Relaxed structures: TaNbC

Films of TaNbC with (11-20) faces were cut to different thicknesses. Each has the bulk's composition, and bare surfaces. The in-plane lattice was held at the bulk's, and all atoms relaxed.

TaNbC (P3m1), relaxed in r2SCAN (VASP):
{"group": "P3m1", "cell": {"a": 3.123, "c": 4.963}, "sites": [["C", "1a", 0, 0, 0.9982], ["Nb", "1b", "1/3", "2/3", 0.2528], ["Ta", "1c", "2/3", "1/3", 0.7489]]}

The (11-20) surface of TaNbC (P3m1), 4.7 Å film, relaxed in r2SCAN (VASP):
9
Lattice="4.9636 0 0 0 5.4094 0 0 0 16.1027" pbc="T T F"
Nb 3.836 0.974 6.565
C 0.01 2.702 6.565
Ta 1.138 4.431 6.619
C 4.94 0.018 8.051
Ta 1.319 1.764 8.051
Nb 3.627 3.64 8.051
Nb 3.836 0.974 9.538
C 0.01 2.702 9.537
Ta 1.138 4.431 9.483

The (11-20) surface of TaNbC (P3m1), 6.2 Å film, relaxed in r2SCAN (VASP):
12
Lattice="4.9636 0 0 0 5.4094 0 0 0 17.6541" pbc="T T F"
Nb 3.823 0.968 6.535
C 0.009 2.712 6.555
Ta 1.158 4.442 6.588
Ta 1.256 1.771 8.018
Nb 3.685 3.635 8.025
C 4.959 5.405 8.069
Nb 3.685 0.93 9.629
C 4.959 2.7 9.585
Ta 1.256 4.476 9.636
C 0.009 0.008 11.099
Ta 1.158 1.737 11.066
Nb 3.823 3.672 11.119

The (11-20) surface of TaNbC (P3m1), 7.8 Å film, relaxed in r2SCAN (VASP):
15
Lattice="4.9636 0 0 0 5.4094 0 0 0 19.2054" pbc="T T F"
Nb 3.828 0.955 6.537
C 0.013 2.71 6.561
Ta 1.154 4.454 6.583
C 4.96 0.004 8.049
Ta 1.284 1.777 8.006
Nb 3.66 3.631 8
Nb 3.746 0.915 9.603
C 0.004 2.698 9.603
Ta 1.197 4.488 9.603
C 4.96 0.004 11.156
Ta 1.284 1.777 11.2
Nb 3.66 3.631 11.205
C 0.013 2.71 12.644
Ta 1.154 4.454 12.623
Nb 3.828 0.955 12.669
